Hg3Zn3STe5 (P3m1)

The starting structure is that of ZnTe (P6_3mc), with 1/2 of the Zn replaced by Hg and 1/6 of the Te replaced by S in one ordered arrangement.

r2SCAN: meta-GGA DFT (VASP), gave the structure
HSE06: hybrid DFT (VASP), at the r2SCAN geometry
PBEsol: plane-wave DFT (VASP), relaxed for itself

Computing times, on virtual CPUs of a shared server
Method | k-points | One run
r2SCAN (VASP) | 7×7×1 | not given
r2SCAN (GPAW) | 7×7×1 | 9.6 min on 8 CPUs
PBEsol (VASP) | 7×7×1 | not given
HSE06 (VASP) | 4×4×1 | not given
One run is the wall time to compute the 12-atom cell from scratch, at fixed geometry with those k-points, plus any analysis of its bands, orbitals and charges, which differs between methods.

A machine-learned potential finds that this structure, once disturbed, distorts and gains at least 25 meV per atom. Spin-orbit coupling is left out of the properties listed below, though the crystal holds Hg and Te. The formation energy's elemental references include the S8 molecule.

data_Hg3Zn3STe5
_symmetry_space_group_name_H-M 'P3m1'
_symmetry_Int_Tables_number 156
_cell_length_a 4.393
_cell_length_b 4.393
_cell_length_c 21.839
_cell_angle_alpha 90
_cell_angle_beta 90
_cell_angle_gamma 120
loop_
_atom_site_label
_atom_site_fract_x
_atom_site_fract_y
_atom_site_fract_z
S1 0.3333 0.6667 0.2974
Zn1 0 0 0.0055
Zn2 0 0 0.322
Zn3 0 0 0.6635
Te1 0 0 0.1265
Te2 0 0 0.4429
Te3 0.3333 0.6667 0.6249
Te4 0 0 0.7846
Te5 0.3333 0.6667 0.967
Hg1 0.3333 0.6667 0.1805
Hg2 0.3333 0.6667 0.4966
Hg3 0.3333 0.6667 0.8387

Band gap (eV): r2SCAN gives 0.08, HSE06 gives 0.48, PBEsol gives 0.00
Formation energy (eV/atom): r2SCAN gives −0.339, PBEsol gives −0.238
Volume per atom (Å³): r2SCAN gives 30.41, PBEsol gives 29.69

The r2SCAN gap is so narrow that the bands may be crossed or inverted. Local-orbital revPBE in the program SIESTA disagrees on the volume per atom, giving 33.06 Å³.

At 0 K, the machine-learned potential MACE-MPA-0+D3(BJ) finds a vibration that is very soft or unstable.